Crystal record: LiAgH3 (R3c)

LiAgH3 was derived from LiAgF3 (R3c) by replacing F by H.

How was it computed?
The geometry is from PBE (VASP, 520 eV cutoff) under symmetry constraints. Values from the machine-learned potential PET-MAD-S 1.6 follow a separate relaxation.

Computing times, on virtual CPUs of a shared server
Method | k-points | One run
PBE (VASP) | 8×8×8 | not given
r2SCAN (Quantum ESPRESSO) | 8×8×8 | 4.9 min on 4 CPUs
PET-MAD-S 1.6 | n/a | under 1 s on 1 CPU
One run is the wall time to compute the 10-atom cell from scratch, at fixed geometry with those k-points, plus any analysis of its bands, orbitals and charges, which differs between methods.

The density of states is a broadened average over interpolated bands, and can be 20% or more from the value at the Fermi level itself.

What does the calculation predict?
Property | Method and value
Formation energy (eV/atom) | PBE gives 0.069, PET-MAD-S 1.6 gives 0.108
Volume per atom (Å³) | PBE gives 9.59, PET-MAD-S 1.6 gives 9.31
Bulk modulus (GPa) | PET-MAD-S 1.6 gives 48
Density of states at E_F (states/eV per atom) | PBE gives 0.11

It has no band gap in PBE, and the states at the Fermi level are mainly Ag d and H s.

What is known of its stability?
At 0 K, PET-MAD-S 1.6 finds no imaginary vibration in a supercell of 80 atoms. In PBE it is unstable against its elements.

Where are the atoms?
The crystal is trigonal (R3c). Its primitive cell in POSCAR format:
LiAgH3
1.0
2.498 1.4422 4.4355
-2.498 1.4422 4.4355
0 -2.8845 4.4355
Li H Ag
2 6 2
Direct
0.2026 0.2026 0.2026
0.7026 0.7026 0.7026
0.3259 0.7513 0.159
0.2513 0.8259 0.659
0.8259 0.659 0.2513
0.7513 0.159 0.3259
0.159 0.3259 0.7513
0.659 0.2513 0.8259
0.4917 0.4917 0.4917
0.9917 0.9917 0.9917